Crystal record: BaCuSn (P4/nmm)

This crystal was derived from CaCuSn (P4/nmm) by replacing Ca by Ba.

How was it computed?
We optimised the atoms and lattice with plane-wave r2SCAN in our DFT code, keeping the symmetry. For comparison we relaxed it with the hybrid HSE06 (our DFT code).

Computing times, on virtual CPUs of a shared AMD EPYC server
Method | k-points | One run
r2SCAN (our DFT code) | 8×8×5 | 62 s on 1 CPU
r2SCAN+SOC (our DFT code) | 8×8×5 | 50 s on 2 CPUs
HSE06 (our DFT code) | 7×7×4 | 57 s on 4 CPUs
HISS+SOC (our DFT code) | 7×7×4 | 2.6 min on 16 CPUs
One run is the wall time to compute the 6-atom cell from scratch, at fixed geometry with those k-points, plus any analysis of its bands, orbitals and charges, which differs between methods.

The plasma energy is the unscreened one, from the bands' slopes on the Fermi surface, which was sampled on a fine grid of its own, and not on the k-mesh. It is not the plasmon's energy, which is shifted by transitions between bands. Among metals that have been measured, Drude fits to optical data mostly come within 10% of such values for simple and noble metals. They are up to about 40% lower for transition metals and their compounds, and lower still for strongly correlated ones. The mean over directions is a root mean square, and can be far from the value in any one direction: here the values in the basal plane and along c differ by a factor of up to 5.2. In so anisotropic a metal, the value for the direction that conducts least is rough, and can be off twofold or more. The product ρλ of resistivity and mean free path follows from the Fermi surface alone, which was sampled on a fine grid of its own, and not on the k-mesh. It assumes one mean free path λ for all electrons, and gives neither ρ nor λ by itself. The smaller it is, the less resistivity a thin film's or wire's surfaces add. As a guide to real films it is rough: among metals that have been measured, fits to resistivity against thickness match it for some, and are larger for most, at times tenfold. The mean over directions is a harmonic one, and can be far from the value in any one direction: here the values in the basal plane and along c differ more than tenfold. HSE06 tends to make a metal's bands too wide and its moments too large, so a GGA is often nearer to measurement.

Where are the atoms?
The crystal is tetragonal, P4/nmm (No. 129, origin choice 1), with a = 4.746 Å, c = 7.705 Å. Its sites are Ba 2c (1/2, 0, 0.314); Cu 2a (0, 0, 0); Sn 2c (0, 1/2, 0.170).

What is known of its stability?
At 0 K, PBEsol in our DFT code finds an imaginary vibration in a supercell of 108 atoms, which may only come from too few k-points, though HSE06 finds no imaginary vibration at the zone centre.

What does the calculation predict?
Formation energy (eV/atom): r2SCAN gives −0.430, HSE06 gives −0.431
Volume per atom (Å³): r2SCAN gives 28.93, HSE06 gives 29.26
Drude plasma energy (mean over directions), in eV: r2SCAN gives 3.44
Resistivity times mean free path, ρλ (mean over directions), in 10⁻¹⁶ Ω m²: r2SCAN gives 20.0

It has no band gap in r2SCAN. It has none in HSE06 or HISS+SOC either. Local-orbital LDA in the program SIESTA disagrees on the volume per atom, giving 26.40 Å³.